Relaxed structures: YRh2Zn4

Films of YRh2Zn4 were cut with (001) or (100) faces. Each has the bulk's composition, and bare surfaces. Indices refer to the conventional cell of the ordered crystal (P42/mnm). The in-plane lattice was held at the bulk's, and all atoms relaxed.

The (001) surface of YRh2Zn4 (P42/mnm), 10.3 Å film, relaxed in r2SCAN:
35
Lattice="7.4059 0 0 0 7.4059 0 0 0 21.2396" pbc="T T F"
Zn 2.624 0.652 6.476
Rh 5.674 1.731 6.503
Zn 0.652 2.624 6.476
Zn 6.754 4.782 6.476
Rh 1.731 5.674 6.503
Zn 4.782 6.754 6.476
Y 3.703 3.703 6.852
Y 0 0 8.407
Rh 2.065 2.065 8.496
Rh 5.341 5.341 8.496
Zn 4.433 1.088 8.583
Zn 6.318 2.973 8.583
Zn 1.088 4.433 8.583
Zn 2.973 6.318 8.583
Zn 2.631 0.753 10.62
Rh 5.838 1.568 10.62
Zn 0.753 2.631 10.62
Y 3.703 3.703 10.62
Zn 6.653 4.775 10.62
Rh 1.568 5.838 10.62
Zn 4.775 6.653 10.62
Zn 4.433 1.088 12.656
Rh 2.065 2.065 12.744
Zn 6.318 2.973 12.656
Zn 1.088 4.433 12.656
Rh 5.341 5.341 12.744
Zn 2.973 6.318 12.656
Y 0 0 12.833
Y 3.703 3.703 14.388
Rh 5.674 1.731 14.737
Rh 1.731 5.674 14.737
Zn 2.624 0.652 14.764
Zn 0.652 2.624 14.764
Zn 6.754 4.782 14.764
Zn 4.782 6.754 14.764

The (001) surface of YRh2Zn4 (P42/mnm), 10.3 Å film, relaxed in PBEsol:
35
Lattice="7.3564 0 0 0 7.3564 0 0 0 21.2396" pbc="T T F"
Zn 2.607 0.656 6.478
Rh 5.635 1.721 6.511
Zn 0.656 2.607 6.478
Zn 6.7 4.749 6.478
Rh 1.721 5.635 6.511
Zn 4.749 6.7 6.478
Y 3.678 3.678 6.882
Y 0 0 8.404
Rh 2.05 2.05 8.507
Rh 5.306 5.306 8.507
Zn 4.407 1.076 8.589
Zn 6.28 2.949 8.589
Zn 1.076 4.407 8.589
Zn 2.949 6.28 8.589
Zn 2.619 0.751 10.62
Rh 5.808 1.549 10.62
Zn 0.751 2.619 10.62
Y 3.678 3.678 10.62
Zn 6.605 4.738 10.62
Rh 1.549 5.808 10.62
Zn 4.738 6.605 10.62
Zn 4.407 1.076 12.651
Rh 2.05 2.05 12.732
Zn 6.28 2.949 12.651
Zn 1.076 4.407 12.651
Rh 5.306 5.306 12.732
Zn 2.949 6.28 12.651
Y 0 0 12.836
Y 3.678 3.678 14.358
Rh 5.635 1.721 14.728
Rh 1.721 5.635 14.728
Zn 2.607 0.656 14.762
Zn 0.656 2.607 14.762
Zn 6.7 4.749 14.762
Zn 4.749 6.7 14.762

The (100) surface of YRh2Zn4 (P42/mnm), 14.7 Å film, relaxed in r2SCAN:
28
Lattice="7.4059 0 0 0 4.1334 0 0 0 27.2455" pbc="T T F"
Zn 4.309 0 6.512
Rh 5.592 2.067 6.63
Zn 2.922 2.067 7.2
Y 7.16 0 8.117
Zn 4.837 2.067 8.933
Zn 3.037 0 9.163
Rh 1.543 2.067 9.318
Rh 5.311 0 10.351
Zn 6.771 2.067 10.757
Zn 1.124 0 10.931
Y 3.604 2.067 11.708
Zn 6.536 0 12.568
Zn 0.727 2.067 13.017
Rh 2.071 0 13.353
Rh 5.774 2.067 13.892
Zn 4.43 0 14.228
Zn 2.833 2.067 14.678
Y 7.307 0 15.537
Zn 4.827 2.067 16.314
Zn 3.068 0 16.488
Rh 1.608 2.067 16.895
Rh 5.246 0 17.928
Zn 6.74 2.067 18.083
Zn 1.134 0 18.313
Y 3.457 2.067 19.128
Zn 6.625 0 20.045
Rh 1.889 0 20.615
Zn 0.606 2.067 20.733

The (100) surface of YRh2Zn4 (P42/mnm), 14.7 Å film, relaxed in PBEsol:
28
Lattice="7.3564 0 0 0 4.1199 0 0 0 27.2455" pbc="T T F"
Zn 4.302 0 6.621
Rh 5.603 2.06 6.703
Zn 2.915 2.06 7.254
Y 7.102 0 8.183
Zn 4.809 2.06 8.986
Zn 3.014 0 9.173
Rh 1.519 2.06 9.354
Rh 5.252 0 10.408
Zn 6.718 2.06 10.802
Zn 1.126 0 10.951
Y 3.548 2.06 11.712
Zn 6.519 0 12.587
Zn 0.714 2.06 13.059
Rh 2.033 0 13.372
Rh 5.711 2.06 13.873
Zn 4.392 0 14.186
Zn 2.841 2.06 14.659
Y 7.226 0 15.533
Zn 4.804 2.06 16.294
Zn 3.04 0 16.444
Rh 1.573 2.06 16.837
Rh 5.197 0 17.892
Zn 6.692 2.06 18.073
Zn 1.131 0 18.259
Y 3.424 2.06 19.063
Zn 6.593 0 19.992
Rh 1.925 0 20.543
Zn 0.623 2.06 20.625
